Relaxed structures: MgPb4S2Se3

In MgPb4S2Se3, one Pb atom in 12 (site 4 of 4) was replaced by In, Sb or Bi. All runs used one cell of 30 atoms, in which the atoms and the lattice relaxed.

MgPb4S2Se3 (Cm), relaxed in r2SCAN:
{"group": "Cm", "cell": {"a": 7.264, "b": 4.193, "c": 17.573, "beta": 97.93}, "sites": [["Mg", "2a", 0.3987, 0, 0.1961], ["Pb", "2a", 0.0056, 0, 0.0166], ["Pb", "2a", 0.1013, 0.5, 0.8027], ["Pb", "2a", 0.196, 0, 0.5888], ["Pb", "2a", 0.2965, 0.5, 0.39], ["S", "2a", 0.2075, 0.5, 0.122], ["S", "2a", 0.4973, 0, 0.4916], ["Se", "2a", 0.0939, 0, 0.2823], ["Se", "2a", 0.3039, 0, 0.9119], ["Se", "2a", 0.3994, 0.5, 0.698]]}

MgPb4S2Se3 (Cm), relaxed in PBEsol:
{"group": "Cm", "cell": {"a": 7.2, "b": 4.156, "c": 17.328, "beta": 97.97}, "sites": [["Mg", "2a", 0.1013, 0.5, 0.8038], ["Pb", "2a", 0.2034, 0, 0.6095], ["Pb", "2a", 0.3042, 0.5, 0.4112], ["Pb", "2a", 0.3985, 0, 0.197], ["Pb", "2a", 0.4941, 0.5, 0.983], ["S", "2a", 0.0027, 0.5, 0.5087], ["S", "2a", 0.2926, 0, 0.8783], ["Se", "2a", 0.1008, 0, 0.3024], ["Se", "2a", 0.1962, 0.5, 0.0883], ["Se", "2a", 0.4061, 0.5, 0.7178]]}

MgPb4S2Se3 (started in Cm), relaxed in HSE06:
{"group": "R3m", "cell": {"a": 4.192, "c": 52.041}, "sites": [["Mg", "3a", 0, 0, 0.6014], ["Pb", "3a", 0, 0, 0.2034], ["Pb", "3a", 0, 0, 0.3991], ["Pb", "3a", 0, 0, 0.8038], ["Pb", "3a", 0, 0, 0.9944], ["S", "3a", 0, 0, 0.2926], ["S", "3a", 0, 0, 0.5028], ["Se", "3a", 0, 0, 0.1006], ["Se", "3a", 0, 0, 0.696], ["Se", "3a", 0, 0, 0.9059]]}

In substituting for Pb (site 4 of 4) in MgPb4S2Se3 (Cm), 1 in 12, relaxed in r2SCAN:
30
Lattice="-6.2651 -3.617 -0.0002 -6.2652 3.6172 -0.0005 2.0872 -1.205 -17.3724" pbc="T T T"
Pb -6.265 -1.204 -17.083
Pb -2.089 -1.206 -17.077
Pb -4.178 2.411 -17.083
S -8.357 0.014 -15.188
S -4.167 -0.005 -15.237
S -0.014 -0.004 -15.188
Mg -4.18 -2.407 -13.951
Mg -6.259 1.203 -13.953
Mg -2.094 1.206 -13.951
Se -6.225 -1.181 -12.417
Se -2.139 -1.177 -12.39
Se -4.178 2.365 -12.417
Pb -8.355 0.002 -10.614
In -4.181 0.003 -10.608
Pb -0.002 0 -10.613
S -4.175 -2.32 -8.878
S -6.173 1.152 -8.891
S -2.167 1.159 -8.878
Pb -10.447 -1.195 -7.193
Pb -6.276 -1.207 -7.193
Pb -2.085 -1.208 -7.184
Se -4.17 -0.004 -5.313
Se -6.264 -3.612 -5.23
Se -8.357 -0.003 -5.23
Pb -6.258 1.202 -3.451
Pb -4.176 -2.408 -3.449
Pb -2.09 1.203 -3.449
Se -10.45 -1.195 -1.515
Se -6.279 -1.204 -1.515
Se -2.071 -1.216 -1.515

In substituting for Pb (site 4 of 4) in MgPb4S2Se3 (Cm), 1 in 12, relaxed in PBEsol:
30
Lattice="-6.1923 -3.5588 -0.005 -6.2065 3.5833 -0.0101 2.0476 -1.1822 -17.1761" pbc="T T T"
Pb -6.217 -1.165 -16.879
Pb -2.081 -1.176 -16.883
Pb -4.158 2.399 -16.879
S -4.136 0.01 -15.089
S -8.279 0.029 -15.015
S -0.018 0.005 -15.005
Mg -4.144 -2.357 -13.794
Mg -6.214 1.21 -13.797
Mg -2.091 1.2 -13.794
Se -6.139 -1.125 -12.271
Se -2.163 -1.129 -12.252
Se -4.154 2.312 -12.271
Pb -8.283 0.027 -10.485
In -4.153 0.02 -10.483
Pb -0.018 0.01 -10.474
S -4.14 -2.245 -8.832
S -6.104 1.146 -8.839
S -2.186 1.141 -8.832
Pb -6.227 -1.176 -7.105
Pb -2.062 -1.187 -7.101
Pb -10.347 -1.145 -7.11
Se -4.135 0.009 -5.29
Se -6.198 -3.552 -5.199
Se -8.275 0.018 -5.204
Pb -4.131 -2.361 -3.401
Pb -6.193 1.197 -3.409
Pb -2.08 1.191 -3.401
Se -10.337 -1.16 -1.516
Se -6.209 -1.178 -1.511
Se -2.044 -1.198 -1.506

In substituting for Pb (site 4 of 4) in MgPb4S2Se3 (Cm), 1 in 12, relaxed in HSE06:
30
Lattice="-6.262 -3.6167 -0.0005 -6.2609 3.6147 -0.001 2.0847 -1.2036 -17.3196" pbc="T T T"
Pb -6.262 -1.204 -17.029
Pb -2.092 -1.203 -17.021
Pb -4.176 2.409 -17.029
S -4.168 -0.004 -15.19
S -8.352 0.014 -15.143
S -0.015 -0.005 -15.142
Mg -4.178 -2.405 -13.914
Mg -6.257 1.202 -13.917
Mg -2.094 1.204 -13.914
Se -6.22 -1.181 -12.376
Se -2.141 -1.175 -12.354
Se -4.175 2.361 -12.376
Pb -8.349 -0.001 -10.587
In -4.177 0.001 -10.579
Pb -0.001 0 -10.586
S -4.175 -2.315 -8.852
S -6.171 1.152 -8.862
S -2.171 1.157 -8.852
Pb -10.437 -1.203 -7.172
Pb -6.265 -1.207 -7.172
Pb -2.084 -1.207 -7.169
Se -4.171 -0.003 -5.295
Se -6.262 -3.613 -5.213
Se -8.352 -0.003 -5.213
Pb -4.175 -2.41 -3.439
Pb -6.26 1.204 -3.439
Pb -2.088 1.204 -3.439
Se -10.442 -1.197 -1.508
Se -6.273 -1.206 -1.508
Se -2.071 -1.215 -1.507

Sb substituting for Pb (site 4 of 4) in MgPb4S2Se3 (Cm), 1 in 12, relaxed in r2SCAN:
30
Lattice="-6.2272 -3.6477 0.0217 -6.1817 3.569 0.0434 2.1508 -1.2418 -17.7693" pbc="T T T"
Pb -10.276 -1.306 -17.353
Pb -6.143 -1.286 -17.374
Pb -2.001 -1.259 -17.39
S -8.24 -0.062 -15.564
S -4.084 -0.056 -15.55
S 0.024 -0.023 -15.608
Mg -4.069 -2.474 -14.216
Mg -6.111 1.114 -14.189
Mg -1.983 1.14 -14.216
Se -6.147 -1.308 -12.754
Se -1.956 -1.285 -12.773
Se -10.259 -1.292 -12.732
Pb -8.192 -0.095 -10.893
Pb 0.077 -0.049 -10.937
Sb -4.044 -0.079 -10.564
S -4.072 -2.252 -9.202
S -5.937 1.013 -9.16
S -2.176 1.031 -9.202
Pb -10.313 -1.279 -7.157
Pb -6.185 -1.268 -7.179
Pb -1.997 -1.261 -7.209
Se -4.106 -0.044 -5.512
Se 0.023 -0.017 -5.375
Se -8.246 -0.064 -5.332
Pb -8.282 -2.46 -3.371
Pb -4.147 -2.436 -3.393
Pb -6.189 1.159 -3.389
Se -2.084 -1.211 -1.559
Se -10.369 -1.233 -1.51
Se -6.253 -1.242 -1.531

Sb substituting for Pb (site 4 of 4) in MgPb4S2Se3 (Cm), 1 in 12, relaxed in PBEsol:
30
Lattice="-6.1881 -3.62 0.016 -6.1472 3.5491 0.0321 2.1168 -1.2222 -17.3148" pbc="T T T"
Pb -10.238 -1.277 -16.96
Pb -6.131 -1.261 -16.976
Pb -2.008 -1.238 -17
S -4.072 -0.047 -15.181
S -6.145 -3.632 -15.093
S -8.192 -0.079 -15.077
Mg -4.069 -2.411 -13.904
Mg -6.1 1.124 -13.875
Mg -2.023 1.133 -13.904
Se -2.054 -1.212 -12.37
Se -6.017 -1.214 -12.328
Se -4.034 2.222 -12.328
Pb -8.176 -0.073 -10.515
Sb -4.061 -0.053 -10.495
Pb 0.047 -0.028 -10.547
S -4.077 -2.304 -8.917
S -5.969 1.048 -8.916
S -2.119 1.087 -8.917
Pb -10.251 -1.253 -7.064
Pb -6.158 -1.261 -7.08
Pb -2.01 -1.237 -7.107
Se -4.08 -0.042 -5.325
Se 0.017 -0.013 -5.25
Se -8.204 -0.055 -5.218
Pb -4.12 -2.412 -3.383
Pb -6.144 1.15 -3.38
Pb -2.047 1.178 -3.383
Se -6.191 -1.22 -1.488
Se -2.059 -1.209 -1.516
Se -4.115 2.375 -1.488

Sb substituting for Pb (site 4 of 4) in MgPb4S2Se3 (Cm), 1 in 12, relaxed in HSE06:
30
Lattice="-6.2291 -3.6522 0.0219 -6.1807 3.5684 0.0439 2.1518 -1.2424 -17.7218" pbc="T T T"
Pb -10.275 -1.313 -17.297
Pb -6.142 -1.29 -17.319
Pb -1.996 -1.264 -17.338
S 0.02 -0.024 -15.58
S -8.243 -0.061 -15.536
S -4.087 -0.056 -15.507
Mg -4.065 -2.478 -14.176
Mg -6.109 1.111 -14.153
Mg -1.979 1.135 -14.176
Se -10.257 -1.285 -12.706
Se -6.157 -1.32 -12.728
Se -1.945 -1.293 -12.745
Pb -8.192 -0.099 -10.88
Pb 0.078 -0.048 -10.924
Sb -4.048 -0.079 -10.512
S -4.07 -2.242 -9.182
S -2.186 1.022 -9.182
S -5.925 1.004 -9.142
Pb -2.005 -1.259 -7.175
Pb -10.309 -1.29 -7.127
Pb -6.178 -1.272 -7.149
Se -4.11 -0.043 -5.491
Se 0.026 -0.019 -5.364
Se -8.244 -0.069 -5.32
Pb -8.281 -2.464 -3.353
Pb -4.148 -2.442 -3.375
Pb -6.197 1.162 -3.368
Se -2.087 -1.212 -1.556
Se -10.368 -1.237 -1.508
Se -6.254 -1.248 -1.53

Bi substituting for Pb (site 4 of 4) in MgPb4S2Se3 (Cm), 1 in 12, relaxed in r2SCAN:
30
Lattice="-6.2506 -3.6648 0.0175 -6.2022 3.5808 0.0351 2.1411 -1.2362 -17.6131" pbc="T T T"
Pb -10.333 -1.299 -17.266
Pb -6.19 -1.284 -17.284
Pb -2.022 -1.257 -17.308
S -6.219 -3.67 -15.352
S -4.12 -0.046 -15.441
S -8.281 -0.081 -15.334
Mg -4.108 -2.418 -14.17
Mg -2.059 1.13 -14.17
Mg -6.152 1.127 -14.125
Se -6.07 -1.248 -12.562
Se -2.052 -1.24 -12.601
Se -4.054 2.244 -12.562
Pb -6.197 -3.695 -10.708
Pb -8.249 -0.088 -10.69
Bi -4.095 -0.06 -10.709
S -4.103 -2.389 -9.043
S -6.057 1.073 -9.04
S -2.082 1.111 -9.043
Pb -10.342 -1.299 -7.161
Pb -6.194 -1.277 -7.179
Pb -2.039 -1.247 -7.203
Se -4.115 -0.049 -5.388
Se -8.277 -0.068 -5.297
Se 0.023 -0.015 -5.332
Pb -8.308 -2.474 -3.423
Pb -4.159 -2.451 -3.44
Pb -6.208 1.16 -3.432
Se -6.256 -1.235 -1.504
Se -2.088 -1.219 -1.535
Se -4.158 2.398 -1.504

Bi substituting for Pb (site 4 of 4) in MgPb4S2Se3 (Cm), 1 in 12, relaxed in PBEsol:
30
Lattice="-6.1956 -3.6256 0.0159 -6.1535 3.5527 0.0319 2.1186 -1.2232 -17.3563" pbc="T T T"
Pb -10.249 -1.279 -17.01
Pb -6.138 -1.265 -17.026
Pb -2.009 -1.241 -17.049
S -4.076 -0.048 -15.226
S -6.156 -3.643 -15.149
S -8.198 -0.074 -15.133
Mg -4.076 -2.416 -13.957
Mg -2.025 1.137 -13.957
Mg -6.099 1.121 -13.933
Se -6.051 -1.231 -12.393
Se -2.05 -1.217 -12.42
Se -4.038 2.255 -12.393
Pb 0.051 -0.03 -10.561
Pb -8.181 -0.078 -10.529
Bi -4.061 -0.056 -10.545
S -4.081 -2.361 -8.907
S -6.034 1.083 -8.892
S -2.075 1.113 -8.907
Pb -10.262 -1.268 -7.061
Pb -6.154 -1.258 -7.077
Pb -2.019 -1.235 -7.101
Se -4.088 -0.041 -5.304
Se 0.019 -0.013 -5.258
Se -8.212 -0.058 -5.226
Pb -4.124 -2.42 -3.385
Pb -6.154 1.152 -3.384
Pb -2.045 1.18 -3.385
Se -6.196 -1.223 -1.495
Se -2.064 -1.209 -1.518
Se -4.118 2.376 -1.495

Bi substituting for Pb (site 4 of 4) in MgPb4S2Se3 (Cm), 1 in 12, relaxed in HSE06:
30
Lattice="-6.2453 -3.6633 0.0183 -6.1954 3.5769 0.0366 2.1423 -1.2368 -17.5699" pbc="T T T"
Pb -2.014 -1.26 -17.265
Pb -10.319 -1.301 -17.219
Pb -6.181 -1.288 -17.237
S -4.114 -0.048 -15.406
S -6.21 -3.668 -15.304
S -8.272 -0.086 -15.286
Mg -4.1 -2.408 -14.142
Mg -6.145 1.125 -14.09
Mg -2.063 1.121 -14.142
Se -2.049 -1.24 -12.569
Se -6.045 -1.243 -12.521
Se -4.044 2.222 -12.521
Pb -8.242 -0.088 -10.666
Bi -4.095 -0.059 -10.685
Pb 0.052 -0.029 -10.703
S -4.096 -2.389 -9.021
S -6.045 1.067 -9.027
S -2.077 1.107 -9.021
Pb -6.185 -1.278 -7.164
Pb -2.041 -1.244 -7.185
Pb -10.33 -1.302 -7.145
Se -4.11 -0.05 -5.374
Se -8.269 -0.072 -5.281
Se 0.025 -0.014 -5.318
Pb -8.301 -2.474 -3.414
Pb -4.156 -2.449 -3.432
Pb -6.207 1.16 -3.423
Se -6.248 -1.235 -1.495
Se -2.082 -1.221 -1.528
Se -4.153 2.394 -1.495
